Magnetic moments of Cr2NiB2 (Cmcm)

The starting structure is that of Cr2IrB2 (Cmcm), with Ir replaced by Ni.

Method
VASP relaxed the atoms and the lattice in PBE, with PBE PAW potentials (B, Cr_pv, Ni_pv), a 520 eV cutoff, Gaussian smearing of 0.1 eV and 9×9×2 k-points along the computed cell's own vectors. The spins are collinear and spin–orbit coupling is left out, so no moment has an orbital part. An atom's moment is the part within a sphere round it, so the atoms' moments needn't add up to the cell's. In a test, a search of spin orders like the one below ended with antiparallel spins for three in four known antiferromagnets, and with parallel ones for seven in eight ferromagnets.

Computing times, on virtual CPUs of a shared Intel Xeon server
Method | k-points | Work | Runs | Total CPU time
PBE (VASP) | 9×9×2 | 1 cell of 20 atoms, relaxed | 4 | 7.6 h
A total includes any relaxation, mostly from another method's geometry, and further runs for band edges, spin states, other properties or references, whose cells and meshes can differ.

The PBE formation energy is against the pure elements, each relaxed by the same method, and has no fitted corrections. In a test on known compounds, such values lay typically 0.05 eV per atom from measured enthalpies, and over 0.18 in one case of ten. It doesn't show whether the crystal is stable against other compounds.

Structure
The crystal is orthorhombic, Cmcm (No. 63), with a = 2.968 Å, b = 9.475 Å, c = 12.603 Å. These and the sites are of the conventional cell, and the computed one has 20 atoms.

Element | Site | Position | Spin moment in PBE (μB)
B | 8f | 0, 0.1936, 0.1231 | 0.00
B | 8f | 0, 0.3684, 0.1786 | 0.00
Cr | 8f | 0, 0.1679, 0.5568 | 0.00
Cr | 4c | 0, 0.0049, 1/4 | 0.09
Cr | 4c | 0, 0.7246, 1/4 | −0.01
Ni | 8f | 0, 0.5569, 0.0893 | 0.01

Results
Property | Method and value
Net spin moment of the 20-atom cell | PBE gives 0.23 μB
Formation energy | PBE gives −0.386 eV/atom
Volume | PBE gives 8.86 Å³ per atom

In PBE the state given has no atom with a moment of 0.1 μB or more, and no gap or one of under 0.1 eV. Its spins started with sizes of 3 μB on Cr and 1.5 μB on Ni. The crystal was first relaxed from a start with parallel spins, and two other patterns of signs were then tried at that geometry. The first state is the one given. The nearest other had parallel spins, with a net moment of 0.47 μB for this cell, and lay within 1 meV per atom of Cr or Ni of it, above or below. So small a difference leaves the true order open. The relaxation kept the symmetry of the atoms and their starting spins. Any distortions of under 0.02 Å were then averaged out.